Relaxed structures: Mo4S7Se

Biaxial strain was applied to Mo4S7Se in the (0001) plane. Positive strain is tensile. The atoms and the rest of the lattice relaxed, so that the only stress is the imposed one.

Mo4S7Se (P3m1), -1.5% biaxial strain in the (0001) plane, relaxed in PBE+D3(BJ) (VASP):
{"group": "P3m1", "cell": {"a": 3.116, "c": 24.434}, "sites": [["Mo", "1a", 0, 0, 0.1235], ["Mo", "1a", 0, 0, 0.6278], ["Mo", "1c", "2/3", "1/3", 0.3706], ["Mo", "1c", "2/3", "1/3", 0.8756], ["S", "1a", 0, 0, 0.3066], ["S", "1a", 0, 0, 0.8111], ["S", "1a", 0, 0, 0.9401], ["S", "1c", "2/3", "1/3", 0.059], ["S", "1c", "2/3", "1/3", 0.188], ["S", "1c", "2/3", "1/3", 0.5633], ["S", "1c", "2/3", "1/3", 0.6924], ["Se", "1a", 0, 0, 0.4421]]}

Mo4S7Se (P3m1), -3% biaxial strain in the (0001) plane, relaxed in PBE+D3(BJ) (VASP):
{"group": "P3m1", "cell": {"a": 3.069, "c": 24.568}, "sites": [["Mo", "1a", 0, 0, 0.1234], ["Mo", "1a", 0, 0, 0.6279], ["Mo", "1c", "2/3", "1/3", 0.3706], ["Mo", "1c", "2/3", "1/3", 0.8756], ["S", "1a", 0, 0, 0.3062], ["S", "1a", 0, 0, 0.8107], ["S", "1a", 0, 0, 0.9405], ["S", "1c", "2/3", "1/3", 0.0586], ["S", "1c", "2/3", "1/3", 0.1883], ["S", "1c", "2/3", "1/3", 0.563], ["S", "1c", "2/3", "1/3", 0.6927], ["Se", "1a", 0, 0, 0.4425]]}

Mo4S7Se (P3m1), -4.5% biaxial strain in the (0001) plane, relaxed in PBE+D3(BJ) (VASP):
{"group": "P3m1", "cell": {"a": 3.021, "c": 24.714}, "sites": [["Mo", "1a", 0, 0, 0.1234], ["Mo", "1a", 0, 0, 0.6279], ["Mo", "1c", "2/3", "1/3", 0.3705], ["Mo", "1c", "2/3", "1/3", 0.8756], ["S", "1a", 0, 0, 0.3058], ["S", "1a", 0, 0, 0.8104], ["S", "1a", 0, 0, 0.9408], ["S", "1c", "2/3", "1/3", 0.0582], ["S", "1c", "2/3", "1/3", 0.1886], ["S", "1c", "2/3", "1/3", 0.5627], ["S", "1c", "2/3", "1/3", 0.6931], ["Se", "1a", 0, 0, 0.4429]]}

Mo4S7Se (P3m1), -4.5% biaxial strain in the (0001) plane, other dimensions held, relaxed in PBE+D3(BJ) (VASP):
{"group": "P3m1", "cell": {"a": 3.021, "c": 24.304}, "sites": [["Mo", "1a", 0, 0, 0.1233], ["Mo", "1a", 0, 0, 0.628], ["Mo", "1c", "2/3", "1/3", 0.3704], ["Mo", "1c", "2/3", "1/3", 0.8757], ["S", "1a", 0, 0, 0.3047], ["S", "1a", 0, 0, 0.8095], ["S", "1a", 0, 0, 0.9419], ["S", "1c", "2/3", "1/3", 0.0572], ["S", "1c", "2/3", "1/3", 0.1895], ["S", "1c", "2/3", "1/3", 0.5618], ["S", "1c", "2/3", "1/3", 0.6941], ["Se", "1a", 0, 0, 0.4438]]}
